ThCdNAs (R-3m)

The starting structure is a calculated one from the Alexandria database (agm005216811).

Our DFT code relaxed the cell in HSE06, with our DFT code's soft PAW datasets, plane waves to 420 eV, Gaussian smearing of 0.02 eV, and energies, forces and stresses corrected to twice the k-points along each axis by r2SCAN's change. A copy was also relaxed with r2SCAN (our DFT code), the hybrid revPBE0+SOC (our DFT code) and the machine-learned potential SevenNet-0+D3(BJ).

Computing times, on virtual CPUs of a shared AMD EPYC server
Method | k-points | One run
HSE06 (our DFT code) | 5×5×5 | 87 s on 2 CPUs
r2SCAN (our DFT code) | 7×7×7 | 75 s on 1 CPU
r2SCAN+rVV10 (our DFT code) | 7×7×7 | 49 s on 1 CPU
TASK (VASP) | 7×7×7 | not given
revPBE0+SOC (our DFT code) | 4×4×4 | 1.8 min on 8 CPUs
SevenNet-0+D3(BJ) | n/a | under 1 s on 1 CPU
One run is the wall time to compute the 8-atom cell from scratch, at fixed geometry with those k-points, plus any analysis of its bands, orbitals and charges, which differs between methods. Semilocal runs correct the energies, forces and stresses of HSE06 (our DFT code) and revPBE0+SOC (our DFT code) for a coarse k-mesh, and a single run's time leaves them out.

revPBE0 is a global hybrid on revPBE. revPBE0 typically makes a semiconductor's gap 0.6 eV too wide.

Trigonal, R-3m (No. 166, hexagonal axes), with a = 4.185 Å, c = 32.938 Å
N 6c (0, 0, 0.1933)
As 6c (0, 0, 0.3929)
Cd 6c (0, 0, 0.3039)
Th 6c (0, 0, 0.1241)

Th has 4 N at 2.28 to 2.47 Å.

Band gap (eV): HSE06 gives 1.06, r2SCAN gives 0.78, revPBE0+SOC gives 1.58
Formation energy (eV/atom): HSE06 gives −1.155, r2SCAN gives −1.231, SevenNet-0+D3(BJ) gives −1.132
Volume per atom (Å³): HSE06 gives 20.82, r2SCAN gives 20.93, revPBE0+SOC gives 21.06, SevenNet-0+D3(BJ) gives 20.43
Bulk modulus (GPa): revPBE0+SOC gives 89, SevenNet-0+D3(BJ) gives 93
Harmonic-mean electron mass (m_e): r2SCAN gives 0.336
Harmonic-mean hole mass (m_e): r2SCAN gives 0.50
Shear modulus (GPa): revPBE0+SOC gives 49, SevenNet-0+D3(BJ) gives 32
Debye temperature from elasticity (K): revPBE0+SOC gives 289, SevenNet-0+D3(BJ) gives 234

In HSE06 the gap is indirect. All-electron LDA (VWN) in the program FLEUR disagrees on the band gap, giving 0.29 eV.

At 0 K, HSE06 finds no imaginary vibration at the zone centre.